Relaxed structures: Hf3N4

In Hf3N4, a fraction x of the Hf atoms was replaced by Ti. Every composition used one cell of 28 atoms with 12 of these sites, and the atoms and the lattice relaxed.

Hf3N4 (Pnma), relaxed in HSE06:
{"group": "Pnma", "cell": {"a": 9.771, "b": 3.238, "c": 10.693}, "sites": [["Hf", "4c", 0.0692, 0.25, 0.8751], ["Hf", "4c", 0.1064, 0.25, 0.4068], ["Hf", "4c", 0.2275, 0.25, 0.1463], ["N", "4c", 0.0087, 0.25, 0.2245], ["N", "4c", 0.1033, 0.75, 0.5294], ["N", "4c", 0.1416, 0.75, 0.0177], ["N", "4c", 0.2385, 0.75, 0.2849]]}

Hf3N4 (Pnma), relaxed in PBEsol:
{"group": "Pnma", "cell": {"a": 9.69, "b": 3.223, "c": 10.655}, "sites": [["Hf", "4c", 0.0694, 0.25, 0.8762], ["Hf", "4c", 0.1076, 0.25, 0.4072], ["Hf", "4c", 0.2284, 0.25, 0.1477], ["N", "4c", 0.0069, 0.25, 0.2253], ["N", "4c", 0.1029, 0.75, 0.5303], ["N", "4c", 0.1426, 0.75, 0.0181], ["N", "4c", 0.2367, 0.75, 0.2865]]}

Hf11TiN16 (Pm), relaxed in PBEsol:
{"group": "Pm", "cell": {"a": 9.629, "b": 3.205, "c": 10.625, "beta": 90.68}, "sites": [["Hf", "1a", 0.0679, 0, 0.875], ["Hf", "1a", 0.1081, 0, 0.4075], ["Hf", "1a", 0.229, 0, 0.1497], ["Hf", "1a", 0.6081, 0, 0.0946], ["Hf", "1a", 0.7246, 0, 0.3567], ["Hf", "1b", 0.2782, 0.5, 0.6449], ["Hf", "1b", 0.3913, 0.5, 0.9081], ["Hf", "1b", 0.4334, 0.5, 0.3805], ["Hf", "1b", 0.7639, 0.5, 0.8481], ["Hf", "1b", 0.8889, 0.5, 0.5909], ["Hf", "1b", 0.9286, 0.5, 0.1221], ["N", "1a", 0.0082, 0, 0.2233], ["N", "1a", 0.2665, 0, 0.7863], ["N", "1a", 0.3627, 0, 0.5209], ["N", "1a", 0.3964, 0, 0.0312], ["N", "1a", 0.5051, 0, 0.2757], ["N", "1a", 0.7565, 0, 0.7067], ["N", "1a", 0.8536, 0, 0.9787], ["N", "1a", 0.8989, 0, 0.4683], ["N", "1b", 0.1045, 0.5, 0.5326], ["N", "1b", 0.1424, 0.5, 0.0168], ["N", "1b", 0.2369, 0.5, 0.289], ["N", "1b", 0.506, 0.5, 0.7204], ["N", "1b", 0.6008, 0.5, 0.9698], ["N", "1b", 0.645, 0.5, 0.4847], ["N", "1b", 0.7357, 0.5, 0.2138], ["N", "1b", 0.9867, 0.5, 0.7744], ["Ti", "1a", 0.572, 0, 0.6292]]}

Hf11TiN16 (Pm), relaxed in r2SCAN:
{"group": "Pm", "cell": {"a": 9.729, "b": 3.217, "c": 10.66, "beta": 90.63}, "sites": [["Hf", "1a", 0.0685, 0, 0.8739], ["Hf", "1a", 0.1067, 0, 0.407], ["Hf", "1a", 0.2276, 0, 0.148], ["Hf", "1a", 0.6068, 0, 0.0953], ["Hf", "1a", 0.7234, 0, 0.3583], ["Hf", "1b", 0.2788, 0.5, 0.6434], ["Hf", "1b", 0.3931, 0.5, 0.9074], ["Hf", "1b", 0.4329, 0.5, 0.3792], ["Hf", "1b", 0.7658, 0.5, 0.8503], ["Hf", "1b", 0.8905, 0.5, 0.5914], ["Hf", "1b", 0.9283, 0.5, 0.1235], ["N", "1a", 0.0094, 0, 0.2228], ["N", "1a", 0.265, 0, 0.7851], ["N", "1a", 0.3626, 0, 0.5201], ["N", "1a", 0.396, 0, 0.0304], ["N", "1a", 0.5069, 0, 0.2765], ["N", "1a", 0.7547, 0, 0.7086], ["N", "1a", 0.8549, 0, 0.9792], ["N", "1a", 0.8983, 0, 0.4691], ["N", "1b", 0.1049, 0.5, 0.5315], ["N", "1b", 0.141, 0.5, 0.0163], ["N", "1b", 0.2387, 0.5, 0.2871], ["N", "1b", 0.504, 0.5, 0.7197], ["N", "1b", 0.6013, 0.5, 0.9705], ["N", "1b", 0.644, 0.5, 0.4847], ["N", "1b", 0.7373, 0.5, 0.2149], ["N", "1b", 0.9859, 0.5, 0.7748], ["Ti", "1a", 0.5726, 0, 0.6306]]}

Hf7Ti5N16 (Pm), relaxed in PBEsol:
{"group": "Pm", "cell": {"a": 9.444, "b": 3.138, "c": 10.393, "beta": 90.61}, "sites": [["Hf", "1a", 0.0669, 0, 0.8788], ["Hf", "1a", 0.1152, 0, 0.4185], ["Hf", "1a", 0.2289, 0, 0.1516], ["Hf", "1a", 0.5731, 0, 0.612], ["Hf", "1a", 0.7398, 0, 0.3447], ["Hf", "1b", 0.3889, 0.5, 0.901], ["Hf", "1b", 0.7659, 0.5, 0.8501], ["N", "1a", 0.2642, 0, 0.7778], ["N", "1a", 0.356, 0, 0.5145], ["N", "1a", 0.3975, 0, 0.0324], ["N", "1a", 0.498, 0, 0.2707], ["N", "1a", 0.7668, 0, 0.7087], ["N", "1a", 0.8571, 0, 0.9848], ["N", "1a", 0.9011, 0, 0.4831], ["N", "1a", 0.9906, 0, 0.2286], ["N", "1b", 0.1094, 0.5, 0.5496], ["N", "1b", 0.1413, 0.5, 0.022], ["N", "1b", 0.236, 0.5, 0.2975], ["N", "1b", 0.5009, 0.5, 0.7248], ["N", "1b", 0.5991, 0.5, 0.9791], ["N", "1b", 0.6371, 0.5, 0.4693], ["N", "1b", 0.7347, 0.5, 0.2041], ["N", "1b", 0.9853, 0.5, 0.7748], ["Ti", "1a", 0.5999, 0, 0.0891], ["Ti", "1b", 0.2863, 0.5, 0.6384], ["Ti", "1b", 0.4358, 0.5, 0.3667], ["Ti", "1b", 0.9021, 0.5, 0.6004], ["Ti", "1b", 0.9222, 0.5, 0.1266]]}

Hf7Ti5N16 (Pm), relaxed in r2SCAN:
{"group": "Pm", "cell": {"a": 9.57, "b": 3.151, "c": 10.424, "beta": 90.59}, "sites": [["Hf", "1a", 0.0683, 0, 0.8772], ["Hf", "1a", 0.114, 0, 0.417], ["Hf", "1a", 0.228, 0, 0.1495], ["Hf", "1a", 0.5722, 0, 0.6145], ["Hf", "1a", 0.7367, 0, 0.3475], ["Hf", "1b", 0.3895, 0.5, 0.9003], ["Hf", "1b", 0.7697, 0.5, 0.8531], ["N", "1a", 0.2627, 0, 0.7772], ["N", "1a", 0.3558, 0, 0.5142], ["N", "1a", 0.3973, 0, 0.0314], ["N", "1a", 0.4995, 0, 0.2714], ["N", "1a", 0.7628, 0, 0.7121], ["N", "1a", 0.8609, 0, 0.985], ["N", "1a", 0.9005, 0, 0.4837], ["N", "1a", 0.9947, 0, 0.2272], ["N", "1b", 0.1096, 0.5, 0.5468], ["N", "1b", 0.1432, 0.5, 0.0198], ["N", "1b", 0.2383, 0.5, 0.2951], ["N", "1b", 0.4956, 0.5, 0.7229], ["N", "1b", 0.5997, 0.5, 0.9793], ["N", "1b", 0.6345, 0.5, 0.4704], ["N", "1b", 0.7381, 0.5, 0.2074], ["N", "1b", 0.985, 0.5, 0.7745], ["Ti", "1a", 0.596, 0, 0.0895], ["Ti", "1b", 0.2859, 0.5, 0.6372], ["Ti", "1b", 0.4349, 0.5, 0.3662], ["Ti", "1b", 0.9043, 0.5, 0.6006], ["Ti", "1b", 0.9221, 0.5, 0.1288]]}

HfTi11N16 (Pm), relaxed in PBEsol:
{"group": "Pm", "cell": {"a": 9.204, "b": 3.007, "c": 10.029, "beta": 90.68}, "sites": [["Hf", "1a", 0.2626, 0, 0.3475], ["N", "1a", 0.0069, 0, 0.2327], ["N", "1a", 0.093, 0, 0.4799], ["N", "1a", 0.1414, 0, 0.9809], ["N", "1a", 0.2378, 0, 0.7156], ["N", "1a", 0.4968, 0, 0.2714], ["N", "1a", 0.6085, 0, 0.0322], ["N", "1a", 0.6406, 0, 0.5165], ["N", "1a", 0.7377, 0, 0.7885], ["N", "1b", 0.0043, 0.5, 0.7776], ["N", "1b", 0.2683, 0.5, 0.196], ["N", "1b", 0.3583, 0.5, 0.4823], ["N", "1b", 0.4011, 0.5, 0.9616], ["N", "1b", 0.508, 0.5, 0.7234], ["N", "1b", 0.7659, 0.5, 0.2873], ["N", "1b", 0.8607, 0.5, 0.02], ["N", "1b", 0.89, 0.5, 0.5354], ["Ti", "1a", 0.3961, 0, 0.0864], ["Ti", "1a", 0.4293, 0, 0.6223], ["Ti", "1a", 0.7773, 0, 0.1477], ["Ti", "1a", 0.8875, 0, 0.4117], ["Ti", "1a", 0.9305, 0, 0.879], ["Ti", "1b", 0.0701, 0.5, 0.1217], ["Ti", "1b", 0.1014, 0.5, 0.6005], ["Ti", "1b", 0.2234, 0.5, 0.855], ["Ti", "1b", 0.5698, 0.5, 0.3747], ["Ti", "1b", 0.6123, 0.5, 0.9057], ["Ti", "1b", 0.7205, 0.5, 0.6463]]}

HfTi11N16 (Pm), relaxed in r2SCAN:
{"group": "Pm", "cell": {"a": 9.327, "b": 3.021, "c": 10.065, "beta": 90.66}, "sites": [["Hf", "1a", 0.2651, 0, 0.3499], ["N", "1a", 0.0048, 0, 0.2316], ["N", "1a", 0.0942, 0, 0.4806], ["N", "1a", 0.1401, 0, 0.9812], ["N", "1a", 0.2399, 0, 0.7177], ["N", "1a", 0.4957, 0, 0.2722], ["N", "1a", 0.6089, 0, 0.0307], ["N", "1a", 0.6399, 0, 0.516], ["N", "1a", 0.7398, 0, 0.7863], ["N", "1b", 0.0062, 0.5, 0.7783], ["N", "1b", 0.2661, 0.5, 0.1989], ["N", "1b", 0.3597, 0.5, 0.4831], ["N", "1b", 0.4003, 0.5, 0.9635], ["N", "1b", 0.5097, 0.5, 0.7228], ["N", "1b", 0.7638, 0.5, 0.2849], ["N", "1b", 0.8619, 0.5, 0.0195], ["N", "1b", 0.8898, 0.5, 0.534], ["Ti", "1a", 0.398, 0, 0.0875], ["Ti", "1a", 0.4277, 0, 0.6245], ["Ti", "1a", 0.7784, 0, 0.1455], ["Ti", "1a", 0.8901, 0, 0.4111], ["Ti", "1a", 0.9293, 0, 0.8771], ["Ti", "1b", 0.0706, 0.5, 0.1235], ["Ti", "1b", 0.0993, 0.5, 0.6011], ["Ti", "1b", 0.2216, 0.5, 0.8574], ["Ti", "1b", 0.5709, 0.5, 0.3727], ["Ti", "1b", 0.6102, 0.5, 0.9048], ["Ti", "1b", 0.7183, 0.5, 0.6437]]}

Ti3N4 (Pnma), relaxed in HSE06:
{"group": "Pnma", "cell": {"a": 9.278, "b": 2.987, "c": 9.931}, "sites": [["N", "4c", 0.0099, 0.25, 0.225], ["N", "4c", 0.104, 0.75, 0.5316], ["N", "4c", 0.1412, 0.75, 0.016], ["N", "4c", 0.2408, 0.75, 0.2846], ["Ti", "4c", 0.0694, 0.25, 0.8741], ["Ti", "4c", 0.1085, 0.25, 0.4073], ["Ti", "4c", 0.2223, 0.25, 0.1436]]}
